Relaxed structures: C14H8S2

In C14H8S2, every S atom was replaced by O or Se. Each began in the structure of C14H8S2, and the atoms and the lattice relaxed within its symmetry.

C14H8S2 (P21/c), relaxed in HSE06+D3(BJ):
{"group": "P2_1/c", "cell": {"a": 11.689, "b": 5.869, "c": 7.851, "beta": 105.34}, "sites": [["C", "4e", 0.1071, 0.0086, 0.3677], ["C", "4e", 0.1467, 0.6931, 0.9592], ["C", "4e", 0.1866, 0.1638, 0.332], ["C", "4e", 0.2661, 0.743, 0.0155], ["C", "4e", 0.307, 0.1153, 0.39], ["C", "4e", 0.3483, 0.5887, 0.9816], ["C", "4e", 0.4747, 0.5948, 0.0267], ["H", "4e", 0.0131, 0.0453, 0.3251], ["H", "4e", 0.0831, 0.6885, 0.4872], ["H", "4e", 0.1565, 0.1801, 0.7608], ["H", "4e", 0.2961, 0.6006, 0.5859], ["S", "4e", 0.421, 0.2117, 0.8624]]}

C14H8O2 (P21/c), relaxed in r2SCAN+D3(BJ) (doubtful: two programs disagree under rVV10):
{"group": "P2_1/c", "cell": {"a": 11.613, "b": 5.651, "c": 7.58, "beta": 108.98}, "sites": [["C", "4e", 0.115, 0.529, 0.2337], ["C", "4e", 0.1511, 0.1884, 0.6801], ["C", "4e", 0.1993, 0.6844, 0.3494], ["C", "4e", 0.272, 0.2412, 0.2407], ["C", "4e", 0.3196, 0.6143, 0.4065], ["C", "4e", 0.3584, 0.1063, 0.8558], ["C", "4e", 0.4855, 0.1037, 0.9519], ["H", "4e", 0.0198, 0.578, 0.185], ["H", "4e", 0.0832, 0.1948, 0.0901], ["H", "4e", 0.1731, 0.6485, 0.8945], ["H", "4e", 0.2986, 0.0711, 0.2019], ["O", "4e", 0.4149, 0.7438, 0.5241]]}

C14H8O2 (P21/c), relaxed in rVV10 (doubtful: two programs disagree under rVV10):
{"group": "P2_1/c", "cell": {"a": 11.562, "b": 5.66, "c": 7.527, "beta": 107.88}, "sites": [["C", "4e", 0.1141, 0.5321, 0.2335], ["C", "4e", 0.1507, 0.1869, 0.6798], ["C", "4e", 0.1983, 0.6879, 0.3494], ["C", "4e", 0.272, 0.2416, 0.2408], ["C", "4e", 0.3189, 0.6168, 0.4066], ["C", "4e", 0.3582, 0.1053, 0.8557], ["C", "4e", 0.4853, 0.104, 0.9516], ["H", "4e", 0.0186, 0.5823, 0.1847], ["H", "4e", 0.083, 0.1959, 0.0896], ["H", "4e", 0.1713, 0.6438, 0.8947], ["H", "4e", 0.2991, 0.0699, 0.2025], ["O", "4e", 0.4146, 0.7475, 0.525]]}

C14H8O2 (P21/c), relaxed in HSE06+D3(BJ):
{"group": "P2_1/c", "cell": {"a": 11.641, "b": 5.711, "c": 7.635, "beta": 108.62}, "sites": [["C", "4e", 0.1172, 0.0283, 0.3816], ["C", "4e", 0.1525, 0.6864, 0.9701], ["C", "4e", 0.2014, 0.1814, 0.3507], ["C", "4e", 0.2725, 0.7442, 0.5296], ["C", "4e", 0.3209, 0.1122, 0.4126], ["C", "4e", 0.3587, 0.6053, 0.0012], ["C", "4e", 0.4856, 0.6024, 0.0331], ["H", "4e", 0.0224, 0.0769, 0.3357], ["H", "4e", 0.0846, 0.6983, 0.4921], ["H", "4e", 0.1755, 0.153, 0.7806], ["H", "4e", 0.2986, 0.5764, 0.5951], ["O", "4e", 0.4158, 0.2392, 0.3919]]}

C14H8Se2 (P21/c), relaxed in r2SCAN+D3(BJ):
{"group": "P2_1/c", "cell": {"a": 11.838, "b": 6.009, "c": 8.149, "beta": 108.04}, "sites": [["C", "4e", 0.1019, 0.5079, 0.8701], ["C", "4e", 0.1486, 0.7002, 0.9637], ["C", "4e", 0.1761, 0.1457, 0.3281], ["C", "4e", 0.2697, 0.7411, 0.0166], ["C", "4e", 0.2976, 0.106, 0.3824], ["C", "4e", 0.3467, 0.5874, 0.9774], ["C", "4e", 0.4733, 0.5901, 0.0248], ["H", "4e", 0.0073, 0.0242, 0.331], ["H", "4e", 0.0896, 0.6822, 0.4967], ["H", "4e", 0.1405, 0.2054, 0.7557], ["H", "4e", 0.3053, 0.6102, 0.5894], ["Se", "4e", 0.4145, 0.2034, 0.8473]]}

C14H8Se2 (P21/c), relaxed in rVV10:
{"group": "P2_1/c", "cell": {"a": 11.899, "b": 6.023, "c": 8.095, "beta": 108.52}, "sites": [["C", "4e", 0.1004, 0.5092, 0.8688], ["C", "4e", 0.148, 0.7026, 0.9632], ["C", "4e", 0.1741, 0.1456, 0.3262], ["C", "4e", 0.2697, 0.7433, 0.0158], ["C", "4e", 0.296, 0.1063, 0.3807], ["C", "4e", 0.3462, 0.5881, 0.9761], ["C", "4e", 0.4731, 0.5905, 0.0242], ["H", "4e", 0.0054, 0.0227, 0.3297], ["H", "4e", 0.0897, 0.6788, 0.497], ["H", "4e", 0.1376, 0.2046, 0.7533], ["H", "4e", 0.306, 0.607, 0.5891], ["Se", "4e", 0.4134, 0.1985, 0.8467]]}

C14H8Se2 (P21/c), relaxed in HSE06+D3(BJ):
{"group": "P2_1/c", "cell": {"a": 11.852, "b": 6.012, "c": 8.078, "beta": 107.56}, "sites": [["C", "4e", 0.1042, 0.5084, 0.8711], ["C", "4e", 0.1503, 0.7009, 0.9638], ["C", "4e", 0.1782, 0.1459, 0.3303], ["C", "4e", 0.2706, 0.7413, 0.0165], ["C", "4e", 0.2992, 0.1066, 0.3842], ["C", "4e", 0.3473, 0.587, 0.9779], ["C", "4e", 0.4736, 0.5901, 0.0248], ["H", "4e", 0.01, 0.0228, 0.3318], ["H", "4e", 0.0915, 0.6807, 0.4963], ["H", "4e", 0.143, 0.2046, 0.7587], ["H", "4e", 0.3057, 0.6095, 0.5887], ["Se", "4e", 0.4154, 0.2028, 0.8498]]}

C14H8Se2 (P21/c), held on the lattice of C14H8S2, relaxed in r2SCAN+D3(BJ):
{"group": "P2_1/c", "cell": {"a": 11.652, "b": 5.849, "c": 7.857, "beta": 105.12}, "sites": [["C", "4e", 0.1004, 0.5082, 0.8671], ["C", "4e", 0.1442, 0.7074, 0.9605], ["C", "4e", 0.1774, 0.1515, 0.3274], ["C", "4e", 0.2652, 0.7498, 0.0145], ["C", "4e", 0.2988, 0.1102, 0.3832], ["C", "4e", 0.3451, 0.5908, 0.9766], ["C", "4e", 0.472, 0.5937, 0.0238], ["H", "4e", 0.0057, 0.0245, 0.3269], ["H", "4e", 0.083, 0.6706, 0.4925], ["H", "4e", 0.1444, 0.1941, 0.7552], ["H", "4e", 0.2983, 0.5961, 0.587], ["Se", "4e", 0.4183, 0.1926, 0.8498]]}

C14H8Se2 (P21/c), held on the lattice of C14H8S2, relaxed in rVV10:
{"group": "P2_1/c", "cell": {"a": 11.723, "b": 5.872, "c": 7.791, "beta": 105.94}, "sites": [["C", "4e", 0.0986, 0.509, 0.8665], ["C", "4e", 0.1438, 0.7095, 0.96], ["C", "4e", 0.175, 0.1518, 0.3262], ["C", "4e", 0.2655, 0.7482, 0.5134], ["C", "4e", 0.2969, 0.1105, 0.3816], ["C", "4e", 0.3447, 0.5915, 0.9752], ["C", "4e", 0.472, 0.5941, 0.023], ["H", "4e", 0.0036, 0.0239, 0.3266], ["H", "4e", 0.0834, 0.6676, 0.4928], ["H", "4e", 0.1408, 0.1926, 0.754], ["H", "4e", 0.2995, 0.593, 0.5861], ["Se", "4e", 0.4166, 0.1878, 0.8495]]}

C14H8Se2 (P21/c), held on the lattice of C14H8S2, relaxed in HSE06+D3(BJ):
{"group": "P2_1/c", "cell": {"a": 11.676, "b": 5.861, "c": 7.858, "beta": 105.03}, "sites": [["C", "4e", 0.1024, 0.5085, 0.8683], ["C", "4e", 0.1461, 0.7068, 0.9612], ["C", "4e", 0.1789, 0.1508, 0.329], ["C", "4e", 0.2664, 0.7484, 0.0152], ["C", "4e", 0.2999, 0.1101, 0.3844], ["C", "4e", 0.3458, 0.5898, 0.9775], ["C", "4e", 0.4725, 0.5932, 0.0243], ["H", "4e", 0.008, 0.0233, 0.3278], ["H", "4e", 0.0852, 0.6711, 0.493], ["H", "4e", 0.1459, 0.1951, 0.7571], ["H", "4e", 0.2994, 0.5979, 0.5875], ["Se", "4e", 0.4187, 0.1938, 0.8509]]}
